Relaxed structures: Ag3Cu3Sn2

Biaxial strain was applied to Ag3Cu3Sn2 in the (001) plane. Positive strain is tensile. Indices refer to the conventional cell of the ordered crystal (Pm). The atoms and the rest of the lattice relaxed, so that the only stress is the imposed one.

Ag3Cu3Sn2 (Pm), relaxed in PBEsol (VASP):
{"group": "Pm", "cell": {"a": 4.85, "b": 4.49, "c": 5.906, "beta": 90.2}, "sites": [["Ag", "1a", 0.6823, 0, 0.5053], ["Ag", "1b", 0.3152, 0.5, 0.9954], ["Ag", "1b", 0.8327, 0.5, 0.2485], ["Cu", "1a", 0.1557, 0, 0.7496], ["Cu", "1a", 0.1776, 0, 0.2515], ["Cu", "1b", 0.8414, 0.5, 0.751], ["Sn", "1a", 0.6811, 0, 0.9888], ["Sn", "1b", 0.314, 0.5, 0.51]]}

Ag3Cu3Sn2 (Pm), -1% biaxial strain in the (001) plane, relaxed in PBEsol (VASP):
{"group": "Pm", "cell": {"a": 4.802, "b": 4.444, "c": 5.988, "beta": 90.14}, "sites": [["Ag", "1a", 0.683, 0, 0.507], ["Ag", "1b", 0.3139, 0.5, 0.9939], ["Ag", "1b", 0.8307, 0.5, 0.249], ["Cu", "1a", 0.1574, 0, 0.7499], ["Cu", "1a", 0.1804, 0, 0.2506], ["Cu", "1b", 0.8395, 0.5, 0.7508], ["Sn", "1a", 0.6837, 0, 0.9883], ["Sn", "1b", 0.3114, 0.5, 0.5104]]}

Ag3Cu3Sn2 (Pm), -2% biaxial strain in the (001) plane, relaxed in PBEsol (VASP):
{"group": "Pm", "cell": {"a": 4.753, "b": 4.4, "c": 6.084, "beta": 90.05}, "sites": [["Ag", "1a", 0.6844, 0, 0.5089], ["Ag", "1b", 0.312, 0.5, 0.9925], ["Ag", "1b", 0.8281, 0.5, 0.2494], ["Cu", "1a", 0.16, 0, 0.7501], ["Cu", "1a", 0.1834, 0, 0.2498], ["Cu", "1b", 0.837, 0.5, 0.7508], ["Sn", "1a", 0.6869, 0, 0.9876], ["Sn", "1b", 0.3082, 0.5, 0.5108]]}

Ag3Cu3Sn2 (Pm), -3% biaxial strain in the (001) plane, relaxed in PBEsol (VASP):
{"group": "Pm", "cell": {"a": 4.705, "b": 4.355, "c": 6.193, "beta": 90.03}, "sites": [["Ag", "1a", 0.6859, 0, 0.489], ["Ag", "1b", 0.3098, 0.5, 0.0089], ["Ag", "1b", 0.8248, 0.5, 0.7501], ["Cu", "1a", 0.1629, 0, 0.2501], ["Cu", "1a", 0.1872, 0, 0.7507], ["Cu", "1b", 0.8342, 0.5, 0.2491], ["Sn", "1a", 0.6911, 0, 0.013], ["Sn", "1b", 0.304, 0.5, 0.489]]}

Ag3Cu3Sn2 (Pm), -3% biaxial strain in the (001) plane, other dimensions held, relaxed in PBEsol (VASP):
{"group": "Pm", "cell": {"a": 4.705, "b": 4.355, "c": 5.906, "beta": 90.2}, "sites": [["Ag", "1a", 0.6834, 0, 0.5073], ["Ag", "1b", 0.3131, 0.5, 0.994], ["Ag", "1b", 0.8285, 0.5, 0.2493], ["Cu", "1a", 0.1607, 0, 0.75], ["Cu", "1a", 0.1825, 0, 0.2503], ["Cu", "1b", 0.8364, 0.5, 0.7505], ["Sn", "1a", 0.685, 0, 0.9882], ["Sn", "1b", 0.3103, 0.5, 0.5104]]}
